Relaxed structures: C12H12N2S2

In C12H12N2S2 at 3 GPa, every N atom was replaced by P, As or Sb. Each began in the structure of C12H12N2S2, and the atoms and the lattice relaxed at 3 GPa within its symmetry.

C12H12P2S2 (P-1), at 3 GPa, relaxed in HSE06+D3 (VASP):
{"group": "P-1", "cell": {"a": 5.69, "b": 7.482, "c": 7.58, "alpha": 64.6, "beta": 69.46, "gamma": 71.21}, "sites": [["C", "2i", 0.265, 0.7888, 0.858], ["C", "2i", 0.3137, 0.4617, 0.8233], ["C", "2i", 0.3244, 0.356, 0.3189], ["C", "2i", 0.3421, 0.9594, 0.8288], ["C", "2i", 0.4158, 0.003, 0.279], ["C", "2i", 0.4206, 0.6353, 0.7873], ["H", "2i", 0.0694, 0.774, 0.9386], ["H", "2i", 0.1057, 0.4978, 0.8649], ["H", "2i", 0.2038, 0.0698, 0.8901], ["H", "2i", 0.3698, 0.8643, 0.3007], ["H", "2i", 0.3727, 0.4269, 0.6865], ["H", "2i", 0.3799, 0.3257, 0.9422], ["P", "2i", 0.1749, 0.1593, 0.3874], ["S", "2i", 0.1474, 0.5641, 0.3885]]}

C12H12P2S2 (P-1), at 3 GPa, relaxed in rVV10 (our DFT code):
{"group": "P-1", "cell": {"a": 5.692, "b": 7.485, "c": 7.67, "alpha": 63.68, "beta": 70.04, "gamma": 70.21}, "sites": [["C", "2i", 0.2611, 0.7915, 0.8608], ["C", "2i", 0.3115, 0.4621, 0.8246], ["C", "2i", 0.3273, 0.3556, 0.3153], ["C", "2i", 0.3364, 0.9644, 0.8306], ["C", "2i", 0.4177, 0.6362, 0.7906], ["C", "2i", 0.4228, 0.9963, 0.278], ["H", "2i", 0.066, 0.7764, 0.9421], ["H", "2i", 0.1028, 0.4952, 0.8755], ["H", "2i", 0.1969, 0.0759, 0.8912], ["H", "2i", 0.3571, 0.4384, 0.684], ["H", "2i", 0.3793, 0.8555, 0.3007], ["H", "2i", 0.3925, 0.3181, 0.9346], ["P", "2i", 0.1777, 0.1556, 0.3852], ["S", "2i", 0.1475, 0.5678, 0.3849]]}

C12H12P2S2 (P-1), at 3 GPa, relaxed in r2SCAN+D3(BJ) (our DFT code):
{"group": "P-1", "cell": {"a": 5.648, "b": 7.465, "c": 7.547, "alpha": 64.21, "beta": 69.9, "gamma": 71.23}, "sites": [["C", "2i", 0.2619, 0.7881, 0.86], ["C", "2i", 0.3099, 0.4599, 0.8254], ["C", "2i", 0.3262, 0.3565, 0.3169], ["C", "2i", 0.3391, 0.9603, 0.8295], ["C", "2i", 0.4177, 0.6341, 0.7896], ["C", "2i", 0.4184, 0.0002, 0.2798], ["H", "2i", 0.0658, 0.7728, 0.9405], ["H", "2i", 0.1011, 0.496, 0.8664], ["H", "2i", 0.2001, 0.071, 0.8901], ["H", "2i", 0.3682, 0.4267, 0.6875], ["H", "2i", 0.3731, 0.8602, 0.3028], ["H", "2i", 0.3778, 0.3223, 0.9444], ["P", "2i", 0.1754, 0.1571, 0.3882], ["S", "2i", 0.1478, 0.5663, 0.3857]]}

C12H12As2S2 (P-1), at 3 GPa, relaxed in HSE06+D3 (VASP):
{"group": "P-1", "cell": {"a": 5.645, "b": 7.278, "c": 7.667, "alpha": 76.91, "beta": 68.84, "gamma": 74.94}, "sites": [["As", "2i", 0.1558, 0.3994, 0.1299], ["C", "2i", 0.2858, 0.858, 0.8774], ["C", "2i", 0.3168, 0.3229, 0.3144], ["C", "2i", 0.3256, 0.834, 0.5492], ["C", "2i", 0.3521, 0.8226, 0.0412], ["C", "2i", 0.4176, 0.2864, 0.9401], ["C", "2i", 0.4355, 0.7886, 0.7082], ["H", "2i", 0.0987, 0.9459, 0.88], ["H", "2i", 0.1414, 0.9355, 0.582], ["H", "2i", 0.2124, 0.8848, 0.1633], ["H", "2i", 0.2944, 0.7029, 0.5215], ["H", "2i", 0.3828, 0.3092, 0.8063], ["H", "2i", 0.4555, 0.8965, 0.4181], ["S", "2i", 0.148, 0.3964, 0.5338]]}

C12H12As2S2 (P-1), at 3 GPa, relaxed in rVV10 (our DFT code):
{"group": "P-1", "cell": {"a": 5.805, "b": 7.066, "c": 7.643, "alpha": 77.92, "beta": 69.98, "gamma": 74.31}, "sites": [["As", "2i", 0.1581, 0.3847, 0.1265], ["C", "2i", 0.2774, 0.8552, 0.8828], ["C", "2i", 0.3189, 0.8312, 0.5507], ["C", "2i", 0.3204, 0.313, 0.3144], ["C", "2i", 0.3396, 0.8175, 0.0503], ["C", "2i", 0.4295, 0.2848, 0.9303], ["C", "2i", 0.43, 0.7913, 0.71], ["H", "2i", 0.0889, 0.9367, 0.8862], ["H", "2i", 0.1283, 0.9237, 0.5882], ["H", "2i", 0.1942, 0.8709, 0.1753], ["H", "2i", 0.3092, 0.6903, 0.5166], ["H", "2i", 0.3984, 0.3107, 0.7939], ["H", "2i", 0.432, 0.9057, 0.422], ["S", "2i", 0.1458, 0.3857, 0.5374]]}

C12H12As2S2 (P-1), at 3 GPa, relaxed in r2SCAN+D3(BJ) (our DFT code):
{"group": "P-1", "cell": {"a": 5.603, "b": 7.264, "c": 7.643, "alpha": 76.8, "beta": 68.61, "gamma": 75.63}, "sites": [["As", "2i", 0.1572, 0.3986, 0.1274], ["C", "2i", 0.2844, 0.8598, 0.8801], ["C", "2i", 0.3187, 0.322, 0.3127], ["C", "2i", 0.3235, 0.8365, 0.5502], ["C", "2i", 0.3507, 0.824, 0.0447], ["C", "2i", 0.4193, 0.2863, 0.9362], ["C", "2i", 0.4334, 0.7899, 0.7101], ["H", "2i", 0.0978, 0.9483, 0.882], ["H", "2i", 0.1404, 0.9387, 0.5828], ["H", "2i", 0.2116, 0.8867, 0.1672], ["H", "2i", 0.2889, 0.706, 0.5227], ["H", "2i", 0.3851, 0.3096, 0.8017], ["H", "2i", 0.457, 0.8981, 0.4183], ["S", "2i", 0.1501, 0.3957, 0.5341]]}

C12H12Sb2S2 (P-1), at 3 GPa, relaxed in HSE06+D3 (VASP):
{"group": "P-1", "cell": {"a": 6.813, "b": 7.15, "c": 7.642, "alpha": 94.7, "beta": 113.08, "gamma": 112.4}, "sites": [["C", "2i", 0.1098, 0.157, 0.8006], ["C", "2i", 0.1629, 0.2176, 0.6525], ["C", "2i", 0.2699, 0.1607, 0.9844], ["C", "2i", 0.3492, 0.7777, 0.735], ["C", "2i", 0.3558, 0.6824, 0.0412], ["C", "2i", 0.4837, 0.7657, 0.9387], ["H", "2i", 0.0192, 0.2039, 0.5162], ["H", "2i", 0.0749, 0.899, 0.2269], ["H", "2i", 0.1961, 0.1045, 0.0827], ["H", "2i", 0.216, 0.6214, 0.6357], ["H", "2i", 0.2565, 0.8721, 0.7393], ["H", "2i", 0.4677, 0.8502, 0.6718], ["S", "2i", 0.0495, 0.5839, 0.9094], ["Sb", "2i", 0.4929, 0.3279, 0.6687]]}

C12H12Sb2S2 (P-1), at 3 GPa, relaxed in rVV10 (our DFT code):
{"group": "P-1", "cell": {"a": 6.882, "b": 7.111, "c": 7.626, "alpha": 95.33, "beta": 113.33, "gamma": 112.45}, "sites": [["C", "2i", 0.1071, 0.1576, 0.8028], ["C", "2i", 0.1563, 0.2172, 0.652], ["C", "2i", 0.2695, 0.161, 0.9879], ["C", "2i", 0.3465, 0.7767, 0.7304], ["C", "2i", 0.3586, 0.6853, 0.0412], ["C", "2i", 0.4841, 0.7665, 0.9364], ["H", "2i", 0.0111, 0.2045, 0.5158], ["H", "2i", 0.0763, 0.8962, 0.2229], ["H", "2i", 0.1983, 0.1064, 0.0884], ["H", "2i", 0.2127, 0.6169, 0.6282], ["H", "2i", 0.2527, 0.8704, 0.7362], ["H", "2i", 0.4635, 0.8516, 0.6668], ["S", "2i", 0.0496, 0.587, 0.9077], ["Sb", "2i", 0.4848, 0.3224, 0.6617]]}

C12H12Sb2S2 (P-1), at 3 GPa, relaxed in r2SCAN+D3(BJ) (our DFT code):
{"group": "P-1", "cell": {"a": 6.815, "b": 7.077, "c": 7.602, "alpha": 95.24, "beta": 113.06, "gamma": 112.45}, "sites": [["C", "2i", 0.1066, 0.1575, 0.801], ["C", "2i", 0.159, 0.2182, 0.6519], ["C", "2i", 0.2672, 0.1603, 0.9854], ["C", "2i", 0.3501, 0.7792, 0.734], ["C", "2i", 0.3589, 0.6839, 0.0421], ["C", "2i", 0.486, 0.767, 0.9383], ["H", "2i", 0.0146, 0.2054, 0.5161], ["H", "2i", 0.0776, 0.8965, 0.2258], ["H", "2i", 0.1947, 0.1054, 0.085], ["H", "2i", 0.2173, 0.6207, 0.6319], ["H", "2i", 0.256, 0.8725, 0.7404], ["H", "2i", 0.4689, 0.8554, 0.6719], ["S", "2i", 0.0506, 0.5858, 0.909], ["Sb", "2i", 0.4882, 0.3264, 0.6655]]}

C12H12Sb2S2 (P-1), at 3 GPa, relaxed in r2SCAN+rVV10 (our DFT code):
{"group": "P-1", "cell": {"a": 6.818, "b": 7.067, "c": 7.606, "alpha": 95.32, "beta": 113.03, "gamma": 112.41}, "sites": [["C", "2i", 0.1065, 0.1575, 0.8005], ["C", "2i", 0.1592, 0.2187, 0.6517], ["C", "2i", 0.2669, 0.1603, 0.9849], ["C", "2i", 0.3507, 0.7789, 0.7343], ["C", "2i", 0.359, 0.6838, 0.0424], ["C", "2i", 0.4863, 0.7669, 0.9388], ["H", "2i", 0.0149, 0.2059, 0.5156], ["H", "2i", 0.078, 0.8967, 0.2265], ["H", "2i", 0.1941, 0.1052, 0.0845], ["H", "2i", 0.2166, 0.6198, 0.6325], ["H", "2i", 0.2574, 0.8734, 0.7405], ["H", "2i", 0.4694, 0.8538, 0.6718], ["S", "2i", 0.0508, 0.5859, 0.909], ["Sb", "2i", 0.4886, 0.3267, 0.6655]]}
